Relaxed structures: MoCrC2

In MoCrC2, every Cr atom was replaced by Ti, V or Hf. Each began in the structure of MoCrC2, and the atoms and the lattice relaxed within its symmetry.

MoCrC2 (P-3m1), relaxed in LDA (GPAW):
{"group": "P-3m1", "cell": {"a": 2.785, "c": 5.392}, "sites": [["C", "2d", "1/3", "2/3", 0.7682], ["Cr", "1a", 0, 0, 0], ["Mo", "1b", 0, 0, 0.5]]}

MoCrC2 (P-3m1), relaxed in r2SCAN (VASP):
{"group": "P-3m1", "cell": {"a": 2.834, "c": 5.439}, "sites": [["C", "2d", "1/3", "2/3", 0.7684], ["Cr", "1a", 0, 0, 0], ["Mo", "1b", 0, 0, 0.5]]}

MoTiC2 (P-3m1), relaxed in PBEsol (VASP):
{"group": "P-3m1", "cell": {"a": 3.01, "c": 5.334}, "sites": [["C", "2d", "1/3", "2/3", 0.751], ["Mo", "1b", 0, 0, 0.5], ["Ti", "1a", 0, 0, 0]]}

MoTiC2 (P-3m1), relaxed in LDA (GPAW):
{"group": "P-3m1", "cell": {"a": 2.988, "c": 5.296}, "sites": [["C", "2d", "1/3", "2/3", 0.7504], ["Mo", "1b", 0, 0, 0.5], ["Ti", "1a", 0, 0, 0]]}

MoTiC2 (P-3m1), relaxed in PBE (SIESTA):
{"group": "P-3m1", "cell": {"a": 3.04, "c": 5.38}, "sites": [["C", "2d", "1/3", "2/3", 0.7508], ["Mo", "1b", 0, 0, 0.5], ["Ti", "1a", 0, 0, 0]]}

MoHfC2 (P-3m1), relaxed in r2SCAN (VASP):
{"group": "P-3m1", "cell": {"a": 3.159, "c": 5.49}, "sites": [["C", "2d", "1/3", "2/3", 0.7376], ["Hf", "1a", 0, 0, 0], ["Mo", "1b", 0, 0, 0.5]]}

MoHfC2 (P-3m1), held on the lattice of MoCrC2, relaxed in PBEsol (VASP):
{"group": "P-3m1", "cell": {"a": 2.805, "c": 5.43}, "sites": [["C", "2d", "1/3", "2/3", 0.7333], ["Hf", "1a", 0, 0, 0], ["Mo", "1b", 0, 0, 0.5]]}

MoHfC2 (P-3m1), held on the lattice of MoCrC2, relaxed in LDA (GPAW):
{"group": "P-3m1", "cell": {"a": 2.785, "c": 5.392}, "sites": [["C", "2d", "1/3", "2/3", 0.7318], ["Hf", "1a", 0, 0, 0], ["Mo", "1b", 0, 0, 0.5]]}

MoHfC2 (P-3m1), held on the lattice of MoCrC2, relaxed in PBE (SIESTA):
{"group": "P-3m1", "cell": {"a": 2.836, "c": 5.471}, "sites": [["C", "2d", "1/3", "2/3", 0.7337], ["Hf", "1a", 0, 0, 0], ["Mo", "1b", 0, 0, 0.5]]}
